Relaxed structures: B4P3As

One point defect at a time was put into B4P3As: P-on-B antisite (site 1 of 4); B vacancy (site 3 of 4). The perfect cell has 32 atoms. Its lattice was held, and the atoms relaxed.

B4P3As (P3m1), relaxed in r2SCAN (VASP):
{"group": "P3m1", "cell": {"a": 3.234, "c": 10.729}, "sites": [["As", "1b", "1/3", "2/3", 0.3119], ["B", "1b", "1/3", "2/3", 0.5067], ["B", "1b", "1/3", "2/3", 0.998], ["B", "1c", "2/3", "1/3", 0.2424], ["B", "1c", "2/3", "1/3", 0.7518], ["P", "1b", "1/3", "2/3", 0.8132], ["P", "1c", "2/3", "1/3", 0.0594], ["P", "1c", "2/3", "1/3", 0.5667]]}

B4P3As (P3m1), relaxed in mBEEF (VASP):
{"group": "P3m1", "cell": {"a": 3.224, "c": 10.685}, "sites": [["As", "1b", "1/3", "2/3", 0.3119], ["B", "1b", "1/3", "2/3", 0.5068], ["B", "1b", "1/3", "2/3", 0.998], ["B", "1c", "2/3", "1/3", 0.2423], ["B", "1c", "2/3", "1/3", 0.7519], ["P", "1b", "1/3", "2/3", 0.8133], ["P", "1c", "2/3", "1/3", 0.0592], ["P", "1c", "2/3", "1/3", 0.5667]]}

A neutral P-on-B antisite (site 1 of 4) in B4P3As (P3m1), 32-atom cell, relaxed in r2SCAN (VASP):
{"group": "P3m1", "cell": {"a": 6.467, "c": 10.729}, "sites": [["As", "1b", "1/3", "2/3", 0.6872], ["As", "3d", 0.3338, 0.1669, 0.6895], ["B", "1a", 0, 0, 0.7598], ["B", "1b", "1/3", "2/3", 0.0021], ["B", "1b", "1/3", "2/3", 0.4935], ["B", "3d", 0.0012, 0.5006, 0.7575], ["B", "3d", 0.0043, 0.5021, 0.2505], ["B", "3d", 0.3366, 0.1683, 0.4951], ["B", "3d", 0.3382, 0.1691, 0.0001], ["P", "1a", 0, 0, 0.2457], ["P", "1a", 0, 0, 0.4442], ["P", "1a", 0, 0, 0.9437], ["P", "1b", "1/3", "2/3", 0.1862], ["P", "3d", 0.0007, 0.5003, 0.4339], ["P", "3d", 0.001, 0.5005, 0.9391], ["P", "3d", 0.375, 0.1875, 0.1801]]}

A neutral P-on-B antisite (site 1 of 4) in B4P3As (P3m1), 32-atom cell, relaxed in PBEsol (GPAW):
{"group": "P3m1", "cell": {"a": 6.453, "c": 10.701}, "sites": [["As", "1b", "1/3", "2/3", 0.6869], ["As", "3d", 0.3337, 0.1668, 0.6894], ["B", "1a", 0, 0, 0.7603], ["B", "1b", "1/3", "2/3", 0.0021], ["B", "1b", "1/3", "2/3", 0.4934], ["B", "3d", 0.0013, 0.5006, 0.7576], ["B", "3d", 0.005, 0.5025, 0.2508], ["B", "3d", 0.3367, 0.1683, 0.4951], ["B", "3d", 0.3382, 0.1691, 0.9999], ["P", "1a", 0, 0, 0.2445], ["P", "1a", 0, 0, 0.445], ["P", "1a", 0, 0, 0.9443], ["P", "1b", "1/3", "2/3", 0.186], ["P", "3d", 0.0007, 0.5004, 0.434], ["P", "3d", 0.0012, 0.5006, 0.9392], ["P", "3d", 0.3758, 0.1879, 0.18]]}

A neutral P-on-B antisite (site 1 of 4) in B4P3As (P3m1), 32-atom cell, relaxed in mBEEF (VASP):
{"group": "P3m1", "cell": {"a": 6.448, "c": 10.685}, "sites": [["As", "1b", "1/3", "2/3", 0.6873], ["As", "3d", 0.3337, 0.1669, 0.6894], ["B", "1a", 0, 0, 0.7598], ["B", "1b", "1/3", "2/3", 0.002], ["B", "1b", "1/3", "2/3", 0.4935], ["B", "3d", 0.0011, 0.5005, 0.7574], ["B", "3d", 0.0042, 0.5021, 0.2505], ["B", "3d", 0.3364, 0.1682, 0.4948], ["B", "3d", 0.3385, 0.1692, 0.0003], ["P", "1a", 0, 0, 0.2451], ["P", "1a", 0, 0, 0.4436], ["P", "1a", 0, 0, 0.9439], ["P", "1b", "1/3", "2/3", 0.1863], ["P", "3d", 0.0008, 0.5004, 0.434], ["P", "3d", 0.0009, 0.5004, 0.9394], ["P", "3d", 0.3751, 0.1875, 0.1803]]}

A neutral B vacancy (site 3 of 4) in B4P3As (P3m1), 32-atom cell, relaxed in r2SCAN (VASP):
{"group": "P3m1", "cell": {"a": 6.467, "c": 10.729}, "sites": [["As", "1b", "1/3", "2/3", 0.6882], ["As", "3d", 0.3366, 0.1683, 0.6847], ["B", "1a", 0, 0, 0.2485], ["B", "1b", "1/3", "2/3", 0.0021], ["B", "1b", "1/3", "2/3", 0.4935], ["B", "3d", 0.0008, 0.5004, 0.2481], ["B", "3d", 0.0025, 0.5013, 0.7608], ["B", "3d", 0.3298, 0.1649, 0.0028], ["B", "3d", 0.3362, 0.1681, 0.4922], ["P", "1a", 0, 0, 0.4328], ["P", "1a", 0, 0, 0.9385], ["P", "1b", "1/3", "2/3", 0.1865], ["P", "3d", 0.0007, 0.5004, 0.4323], ["P", "3d", 0.3335, 0.1668, 0.1873], ["P", "3d", 0.5004, 0.0008, 0.9426]]}

A neutral B vacancy (site 3 of 4) in B4P3As (P3m1), 32-atom cell, relaxed in PBEsol (GPAW):
{"group": "P3m1", "cell": {"a": 6.453, "c": 10.701}, "sites": [["As", "1c", "2/3", "1/3", 0.6879], ["As", "3d", 0.1669, 0.3338, 0.6855], ["B", "1b", "1/3", "2/3", 0.2483], ["B", "1c", "2/3", "1/3", 0.0022], ["B", "1c", "2/3", "1/3", 0.4934], ["B", "3d", 0.1655, 0.331, 0.4924], ["B", "3d", 0.1685, 0.337, 0.0024], ["B", "3d", 0.3341, 0.167, 0.248], ["B", "3d", 0.3355, 0.1678, 0.7608], ["P", "1b", "1/3", "2/3", 0.4326], ["P", "1b", "1/3", "2/3", 0.9365], ["P", "1c", "2/3", "1/3", 0.1867], ["P", "3d", 0.1667, 0.3334, 0.1871], ["P", "3d", 0.3326, 0.1663, 0.9427], ["P", "3d", 0.3339, 0.1669, 0.4326]]}

A neutral B vacancy (site 3 of 4) in B4P3As (P3m1), 32-atom cell, relaxed in mBEEF (VASP):
{"group": "P3m1", "cell": {"a": 6.448, "c": 10.685}, "sites": [["As", "1b", "1/3", "2/3", 0.6882], ["As", "3d", 0.3369, 0.1685, 0.6847], ["B", "1a", 0, 0, 0.2484], ["B", "1b", "1/3", "2/3", 0.0022], ["B", "1b", "1/3", "2/3", 0.4934], ["B", "3d", 0.0007, 0.5003, 0.248], ["B", "3d", 0.003, 0.5015, 0.7609], ["B", "3d", 0.3297, 0.1649, 0.0027], ["B", "3d", 0.3361, 0.1681, 0.492], ["P", "1a", 0, 0, 0.4329], ["P", "1a", 0, 0, 0.9383], ["P", "1b", "1/3", "2/3", 0.1865], ["P", "3d", 0.0007, 0.5003, 0.4323], ["P", "3d", 0.3335, 0.1667, 0.1872], ["P", "3d", 0.5004, 0.0008, 0.9429]]}
